Al3Ta3N8 (P-6)

This crystal was derived from Al3V3N8 (P-6; itself made from Ge3N4 by substitution) by replacing V by Ta.

GPAW relaxed the cell in LDA, with GPAW's LDA PAW data sets, plane waves to 850 eV, Gaussian smearing of 0.1 eV. That geometry also served for r2SCAN (VASP). A copy was also relaxed with the machine-learned potential SevenNet-l3i5.

Computing times, on virtual CPUs of a shared server
Method | k-points | One run
LDA (GPAW) | 5×5×11 | 2.8 min on 6 CPUs
r2SCAN (VASP) | 5×5×11 | not given
SevenNet-l3i5 | n/a | under 1 s on 1 CPU
One run is the wall time to compute the 14-atom cell from scratch, at fixed geometry with those k-points, plus any analysis of its bands, orbitals and charges, which differs between methods.

In LDA, the conduction edge lies off the points of symmetry and was only roughly located, which at times puts the electron mass 10% or more off.

The crystal is hexagonal (P-6). Its primitive cell in extended XYZ format, in Å:
14
Lattice="7.1152 0 -4.108 -7.1152 0 -4.108 0 3.2435 0" pbc="T T T"
N 2.372 1.622 -4.108
N -2.372 0 -4.108
N -2.19 1.622 -6.733
N 0.128 0 -5.736
N 4.904 0 -5.237
N -4.736 1.622 -2.952
N 2.084 0 -1.35
N -0.189 1.622 -2.638
Al -1.794 0 -5.785
Al -1.209 0 -2.769
Al -4.113 0 -3.77
Ta 4.324 1.622 -4.387
Ta 1.154 1.622 -5.659
Ta 1.638 1.622 -2.278

Ta has 4 N at 1.86 to 1.97 Å; Al has 4 N at 1.77 to 1.92 Å.

Property | Method and value
Band gap (eV) | LDA gives 0.66, r2SCAN gives 0.98
Formation energy (eV/atom) | LDA gives −1.281, SevenNet-l3i5 gives −1.084
Volume per atom (Å³) | LDA gives 13.54, SevenNet-l3i5 gives 14.21
Bulk modulus (GPa) | SevenNet-l3i5 gives 130
Harmonic-mean electron mass (m_e) | LDA gives 0.821, r2SCAN gives 0.838

In LDA the gap is indirect; the valence edge is mainly N p; the conduction edge is mainly Ta d.

At 0 K, SevenNet-l3i5 finds no imaginary vibration in a supercell of 56 atoms.